Relaxed structures: Ba2Ag2AsSb

In Ba2Ag2AsSb, one As atom in 4 was replaced by Si, Ge or Te. All runs used one cell of 24 atoms, in which the atoms and the lattice relaxed.

Ba2Ag2AsSb (P-6m2), relaxed in rMS-RPBEl (VASP):
{"group": "P-6m2", "cell": {"a": 4.751, "c": 9.299}, "sites": [["Ag", "1d", "1/3", "2/3", 0.5], ["Ag", "1e", "2/3", "1/3", 0], ["As", "1c", "1/3", "2/3", 0], ["Ba", "2g", 0, 0, 0.2407], ["Sb", "1f", "2/3", "1/3", 0.5]]}

Ba2Ag2AsSb (P-6m2), relaxed in r2SCAN+SOC (our DFT code):
{"group": "P-6m2", "cell": {"a": 4.754, "c": 9.157}, "sites": [["Ag", "1d", "1/3", "2/3", 0.5], ["Ag", "1e", "2/3", "1/3", 0], ["As", "1c", "1/3", "2/3", 0], ["Ba", "2g", 0, 0, 0.2404], ["Sb", "1f", "2/3", "1/3", 0.5]]}

Ba2Ag2AsSb (P-6m2), relaxed in HSE06 (our DFT code):
{"group": "P-6m2", "cell": {"a": 4.762, "c": 9.157}, "sites": [["Ag", "1d", "1/3", "2/3", 0.5], ["Ag", "1e", "2/3", "1/3", 0], ["As", "1c", "1/3", "2/3", 0], ["Ba", "2g", 0, 0, 0.2412], ["Sb", "1f", "2/3", "1/3", 0.5]]}

Si substituting for As in Ba2Ag2AsSb (P-6m2), 1 in 4, relaxed in r2SCAN (our DFT code):
{"group": "P-6m2", "cell": {"a": 9.453, "c": 9.309}, "sites": [["Ag", "1a", 0, 0, 0], ["Ag", "1d", "1/3", "2/3", 0.5], ["Ag", "3j", 0.0169, 0.5085, 0], ["Ag", "3k", 0.3339, 0.1669, 0.5], ["As", "3j", 0.3351, 0.1675, 0], ["Ba", "2i", "2/3", "1/3", 0.2341], ["Ba", "6n", 0.1665, 0.333, 0.2389], ["Sb", "1b", 0, 0, 0.5], ["Sb", "3k", 0.5005, 0.0009, 0.5], ["Si", "1c", "1/3", "2/3", 0]]}

Si substituting for As in Ba2Ag2AsSb (P-6m2), 1 in 4, relaxed in PBEsol (our DFT code):
{"group": "P-6m2", "cell": {"a": 9.326, "c": 9.147}, "sites": [["Ag", "1a", 0, 0, 0], ["Ag", "1d", "1/3", "2/3", 0.5], ["Ag", "3j", 0.0145, 0.5073, 0], ["Ag", "3k", 0.3338, 0.1669, 0.5], ["As", "3j", 0.3351, 0.1676, 0], ["Ba", "2i", "2/3", "1/3", 0.2342], ["Ba", "6n", 0.1665, 0.333, 0.2385], ["Sb", "1b", 0, 0, 0.5], ["Sb", "3k", 0.5004, 0.0008, 0.5], ["Si", "1c", "1/3", "2/3", 0]]}

Si substituting for As in Ba2Ag2AsSb (P-6m2), 1 in 4, relaxed in rMS-RPBEl (VASP):
{"group": "P-6m2", "cell": {"a": 9.439, "c": 9.465}, "sites": [["Ag", "1b", 0, 0, 0.5], ["Ag", "1e", "2/3", "1/3", 0], ["Ag", "3j", 0.1592, 0.3183, 0], ["Ag", "3k", 0.0003, 0.5001, 0.5], ["As", "3j", 0.0016, 0.5008, 0], ["Ba", "2h", "1/3", "2/3", 0.2344], ["Ba", "6n", 0.3327, 0.1664, 0.2388], ["Sb", "1f", "2/3", "1/3", 0.5], ["Sb", "3k", 0.1672, 0.3344, 0.5], ["Si", "1a", 0, 0, 0]]}

Si substituting for As in Ba2Ag2AsSb (P-6m2), 1 in 4, relaxed in r2SCAN+SOC (our DFT code):
{"group": "P-6m2", "cell": {"a": 9.451, "c": 9.307}, "sites": [["Ag", "1b", 0, 0, 0.5], ["Ag", "1e", "2/3", "1/3", 0], ["Ag", "3j", 0.1582, 0.3163, 0], ["Ag", "3k", 0.0005, 0.5003, 0.5], ["As", "3j", 0.0018, 0.5009, 0], ["Ba", "2h", "1/3", "2/3", 0.2342], ["Ba", "6n", 0.3337, 0.1669, 0.239], ["Sb", "1f", "2/3", "1/3", 0.5], ["Sb", "3k", 0.1671, 0.3342, 0.5], ["Si", "1a", 0, 0, 0]]}

Si substituting for As in Ba2Ag2AsSb (P-6m2), 1 in 4, relaxed in HSE06 (our DFT code):
{"group": "P-6m2", "cell": {"a": 9.466, "c": 9.321}, "sites": [["Ag", "1a", 0, 0, 0], ["Ag", "1d", "1/3", "2/3", 0.5], ["Ag", "3j", 0.0149, 0.5075, 0], ["Ag", "3k", 0.3337, 0.1669, 0.5], ["As", "3j", 0.3351, 0.1676, 0], ["Ba", "2i", "2/3", "1/3", 0.2321], ["Ba", "6n", 0.167, 0.334, 0.2362], ["Sb", "1b", 0, 0, 0.5], ["Sb", "3k", 0.5006, 0.0011, 0.5], ["Si", "1c", "1/3", "2/3", 0]]}

Ge substituting for As in Ba2Ag2AsSb (P-6m2), 1 in 4, relaxed in r2SCAN (our DFT code):
{"group": "P-6m2", "cell": {"a": 9.468, "c": 9.298}, "sites": [["Ag", "1b", 0, 0, 0.5], ["Ag", "1e", "2/3", "1/3", 0], ["Ag", "3j", 0.1623, 0.3246, 0], ["Ag", "3k", 0.0003, 0.5002, 0.5], ["As", "3j", 0.0012, 0.5006, 0], ["Ba", "2h", "1/3", "2/3", 0.2357], ["Ba", "6n", 0.3332, 0.1666, 0.2388], ["Ge", "1a", 0, 0, 0], ["Sb", "1f", "2/3", "1/3", 0.5], ["Sb", "3k", 0.1671, 0.3342, 0.5]]}

Ge substituting for As in Ba2Ag2AsSb (P-6m2), 1 in 4, relaxed in PBEsol (our DFT code):
{"group": "P-6m2", "cell": {"a": 9.343, "c": 9.129}, "sites": [["Ag", "1b", 0, 0, 0.5], ["Ag", "1e", "2/3", "1/3", 0], ["Ag", "3j", 0.1632, 0.3264, 0], ["Ag", "3k", 0.0004, 0.5002, 0.5], ["As", "3j", 0.0012, 0.5006, 0], ["Ba", "2h", "1/3", "2/3", 0.2359], ["Ba", "6n", 0.3335, 0.1667, 0.2386], ["Ge", "1a", 0, 0, 0], ["Sb", "1f", "2/3", "1/3", 0.5], ["Sb", "3k", 0.167, 0.334, 0.5]]}

Ge substituting for As in Ba2Ag2AsSb (P-6m2), 1 in 4, relaxed in rMS-RPBEl (VASP):
{"group": "P-6m2", "cell": {"a": 9.452, "c": 9.461}, "sites": [["Ag", "1a", 0, 0, 0], ["Ag", "1d", "1/3", "2/3", 0.5], ["Ag", "3j", 0.0088, 0.5044, 0], ["Ag", "3k", 0.3336, 0.1668, 0.5], ["As", "3j", 0.3346, 0.1673, 0], ["Ba", "2i", "2/3", "1/3", 0.2356], ["Ba", "6n", 0.167, 0.3339, 0.2389], ["Ge", "1c", "1/3", "2/3", 0], ["Sb", "1b", 0, 0, 0.5], ["Sb", "3k", 0.5005, 0.001, 0.5]]}

Ge substituting for As in Ba2Ag2AsSb (P-6m2), 1 in 4, relaxed in r2SCAN+SOC (our DFT code):
{"group": "P-6m2", "cell": {"a": 9.466, "c": 9.294}, "sites": [["Ag", "1a", 0, 0, 0], ["Ag", "1d", "1/3", "2/3", 0.5], ["Ag", "3j", 0.0088, 0.5044, 0], ["Ag", "3k", 0.3337, 0.1668, 0.5], ["As", "3j", 0.3346, 0.1673, 0], ["Ba", "2i", "2/3", "1/3", 0.2358], ["Ba", "6n", 0.1667, 0.3334, 0.2388], ["Ge", "1c", "1/3", "2/3", 0], ["Sb", "1b", 0, 0, 0.5], ["Sb", "3k", 0.5004, 0.0008, 0.5]]}

Ge substituting for As in Ba2Ag2AsSb (P-6m2), 1 in 4, relaxed in HSE06 (our DFT code):
{"group": "P-6m2", "cell": {"a": 9.483, "c": 9.309}, "sites": [["Ag", "1b", 0, 0, 0.5], ["Ag", "1e", "2/3", "1/3", 0], ["Ag", "3j", 0.1628, 0.3255, 0], ["Ag", "3k", 0.0003, 0.5002, 0.5], ["As", "3j", 0.0012, 0.5006, 0], ["Ba", "2h", "1/3", "2/3", 0.2342], ["Ba", "6n", 0.3326, 0.1663, 0.2368], ["Ge", "1a", 0, 0, 0], ["Sb", "1f", "2/3", "1/3", 0.5], ["Sb", "3k", 0.1671, 0.3343, 0.5]]}

Te substituting for As in Ba2Ag2AsSb (P-6m2), 1 in 4, relaxed in r2SCAN (our DFT code):
{"group": "P-6m2", "cell": {"a": 9.582, "c": 9.209}, "sites": [["Ag", "1a", 0, 0, 0], ["Ag", "1d", "1/3", "2/3", 0.5], ["Ag", "3j", 0.5141, 0.0282, 0], ["Ag", "3k", 0.3343, 0.1671, 0.5], ["As", "3j", 0.3301, 0.1651, 0], ["Ba", "2i", "2/3", "1/3", 0.2497], ["Ba", "6n", 0.1632, 0.3265, 0.2448], ["Sb", "1b", 0, 0, 0.5], ["Sb", "3k", 0.002, 0.501, 0.5], ["Te", "1c", "1/3", "2/3", 0]]}

Te substituting for As in Ba2Ag2AsSb (P-6m2), 1 in 4, relaxed in PBEsol (our DFT code):
{"group": "P-6m2", "cell": {"a": 9.444, "c": 9.044}, "sites": [["Ag", "1b", 0, 0, 0.5], ["Ag", "1e", "2/3", "1/3", 0], ["Ag", "3j", 0.1786, 0.3571, 0], ["Ag", "3k", 0.0009, 0.5005, 0.5], ["As", "3j", 0.5013, 0.0027, 0], ["Ba", "2h", "1/3", "2/3", 0.2486], ["Ba", "6n", 0.3402, 0.1701, 0.2448], ["Sb", "1f", "2/3", "1/3", 0.5], ["Sb", "3k", 0.1657, 0.3314, 0.5], ["Te", "1a", 0, 0, 0]]}

Te substituting for As in Ba2Ag2AsSb (P-6m2), 1 in 4, relaxed in rMS-RPBEl (VASP):
{"group": "P-6m2", "cell": {"a": 9.557, "c": 9.375}, "sites": [["Ag", "1b", 0, 0, 0.5], ["Ag", "1e", "2/3", "1/3", 0], ["Ag", "3j", 0.1798, 0.3596, 0], ["Ag", "3k", 0.0009, 0.5004, 0.5], ["As", "3j", 0.5014, 0.0028, 0], ["Ba", "2h", "1/3", "2/3", 0.25], ["Ba", "6n", 0.3402, 0.1701, 0.2455], ["Sb", "1f", "2/3", "1/3", 0.5], ["Sb", "3k", 0.1657, 0.3314, 0.5], ["Te", "1a", 0, 0, 0]]}

Te substituting for As in Ba2Ag2AsSb (P-6m2), 1 in 4, relaxed in r2SCAN+SOC (our DFT code):
{"group": "P-6m2", "cell": {"a": 9.575, "c": 9.216}, "sites": [["Ag", "1b", 0, 0, 0.5], ["Ag", "1e", "2/3", "1/3", 0], ["Ag", "3j", 0.1808, 0.3615, 0], ["Ag", "3k", 0.0009, 0.5005, 0.5], ["As", "3j", 0.5017, 0.0033, 0], ["Ba", "2h", "1/3", "2/3", 0.2496], ["Ba", "6n", 0.3402, 0.1701, 0.2448], ["Sb", "1f", "2/3", "1/3", 0.5], ["Sb", "3k", 0.1657, 0.3313, 0.5], ["Te", "1a", 0, 0, 0]]}

Te substituting for As in Ba2Ag2AsSb (P-6m2), 1 in 4, relaxed in HSE06 (our DFT code):
{"group": "P-6m2", "cell": {"a": 9.61, "c": 9.164}, "sites": [["Ag", "1b", 0, 0, 0.5], ["Ag", "1e", "2/3", "1/3", 0], ["Ag", "3j", 0.1801, 0.3602, 0], ["Ag", "3k", 0.0007, 0.5004, 0.5], ["As", "3j", 0.5015, 0.003, 0], ["Ba", "2h", "1/3", "2/3", 0.2501], ["Ba", "6n", 0.3401, 0.17, 0.2451], ["Sb", "1f", "2/3", "1/3", 0.5], ["Sb", "3k", 0.1657, 0.3313, 0.5], ["Te", "1a", 0, 0, 0]]}
